Relaxed structures: In3GaN2As2

Biaxial strain was applied to In3GaN2As2 in the (100) plane. Positive strain is tensile. Indices refer to the conventional cell of the ordered crystal (P-4m2). The atoms and the rest of the lattice relaxed, so that the only stress is the imposed one.

In3GaN2As2 (P-4m2), -2% biaxial strain in the (100) plane, relaxed in PBEsol:
{"group": "Pmm2", "cell": {"a": 3.729, "b": 3.889, "c": 21.525}, "sites": [["As", "1d", 0.5, 0.5, 0.2371], ["As", "1d", 0.5, 0.5, 0.4987], ["As", "1d", 0.5, 0.5, 0.7601], ["As", "1d", 0.5, 0.5, 0.9988], ["Ga", "1b", 0, 0.5, 0.0672], ["Ga", "1c", 0.5, 0, 0.9341], ["In", "1b", 0, 0.5, 0.3185], ["In", "1b", 0, 0.5, 0.5801], ["In", "1b", 0, 0.5, 0.8418], ["In", "1c", 0.5, 0, 0.1602], ["In", "1c", 0.5, 0, 0.4224], ["In", "1c", 0.5, 0, 0.6839], ["N", "1a", 0, 0, 0.107], ["N", "1a", 0, 0, 0.3686], ["N", "1a", 0, 0, 0.6299], ["N", "1a", 0, 0, 0.8916]]}

In3GaN2As2 (P-4m2), -1% biaxial strain in the (100) plane, relaxed in PBEsol:
{"group": "Pmm2", "cell": {"a": 3.767, "b": 3.853, "c": 21.744}, "sites": [["As", "1d", 0.5, 0.5, 0.2378], ["As", "1d", 0.5, 0.5, 0.4992], ["As", "1d", 0.5, 0.5, 0.7604], ["As", "1d", 0.5, 0.5, 0.9993], ["Ga", "1b", 0, 0.5, 0.0668], ["Ga", "1c", 0.5, 0, 0.9339], ["In", "1b", 0, 0.5, 0.3179], ["In", "1b", 0, 0.5, 0.5793], ["In", "1b", 0, 0.5, 0.8407], ["In", "1c", 0.5, 0, 0.1604], ["In", "1c", 0.5, 0, 0.4222], ["In", "1c", 0.5, 0, 0.6835], ["N", "1a", 0, 0, 0.1077], ["N", "1a", 0, 0, 0.3691], ["N", "1a", 0, 0, 0.6302], ["N", "1a", 0, 0, 0.8916]]}

In3GaN2As2 (P-4m2), +1% biaxial strain in the (100) plane, relaxed in PBEsol:
{"group": "Pmm2", "cell": {"a": 3.751, "b": 3.843, "c": 22.183}, "sites": [["As", "1d", 0.5, 0.5, 0.2379], ["As", "1d", 0.5, 0.5, 0.4991], ["As", "1d", 0.5, 0.5, 0.7602], ["As", "1d", 0.5, 0.5, 0.9993], ["Ga", "1b", 0, 0.5, 0.0666], ["Ga", "1c", 0.5, 0, 0.9341], ["In", "1b", 0, 0.5, 0.3179], ["In", "1b", 0, 0.5, 0.5792], ["In", "1b", 0, 0.5, 0.8405], ["In", "1c", 0.5, 0, 0.1606], ["In", "1c", 0.5, 0, 0.4224], ["In", "1c", 0.5, 0, 0.6836], ["N", "1a", 0, 0, 0.1079], ["N", "1a", 0, 0, 0.3692], ["N", "1a", 0, 0, 0.6301], ["N", "1a", 0, 0, 0.8914]]}

In3GaN2As2 (P-4m2), +2% biaxial strain in the (100) plane, relaxed in PBEsol:
{"group": "Pmm2", "cell": {"a": 3.71, "b": 3.881, "c": 22.403}, "sites": [["As", "1d", 0.5, 0.5, 0.2372], ["As", "1d", 0.5, 0.5, 0.4986], ["As", "1d", 0.5, 0.5, 0.7597], ["As", "1d", 0.5, 0.5, 0.9988], ["Ga", "1b", 0, 0.5, 0.0667], ["Ga", "1c", 0.5, 0, 0.9345], ["In", "1b", 0, 0.5, 0.3186], ["In", "1b", 0, 0.5, 0.5799], ["In", "1b", 0, 0.5, 0.8413], ["In", "1c", 0.5, 0, 0.1607], ["In", "1c", 0.5, 0, 0.4227], ["In", "1c", 0.5, 0, 0.6839], ["N", "1a", 0, 0, 0.1076], ["N", "1a", 0, 0, 0.3688], ["N", "1a", 0, 0, 0.6299], ["N", "1a", 0, 0, 0.8911]]}

In3GaN2As2 (P-4m2), +2% biaxial strain in the (100) plane, other dimensions held, relaxed in PBEsol:
{"group": "Pmm2", "cell": {"a": 3.805, "b": 3.881, "c": 22.403}, "sites": [["As", "1d", 0.5, 0.5, 0.2383], ["As", "1d", 0.5, 0.5, 0.4992], ["As", "1d", 0.5, 0.5, 0.76], ["As", "1d", 0.5, 0.5, 0.9994], ["Ga", "1b", 0, 0.5, 0.0664], ["Ga", "1c", 0.5, 0, 0.9341], ["In", "1b", 0, 0.5, 0.3179], ["In", "1b", 0, 0.5, 0.5789], ["In", "1b", 0, 0.5, 0.84], ["In", "1c", 0.5, 0, 0.1608], ["In", "1c", 0.5, 0, 0.4224], ["In", "1c", 0.5, 0, 0.6833], ["N", "1a", 0, 0, 0.1085], ["N", "1a", 0, 0, 0.3694], ["N", "1a", 0, 0, 0.6301], ["N", "1a", 0, 0, 0.8911]]}
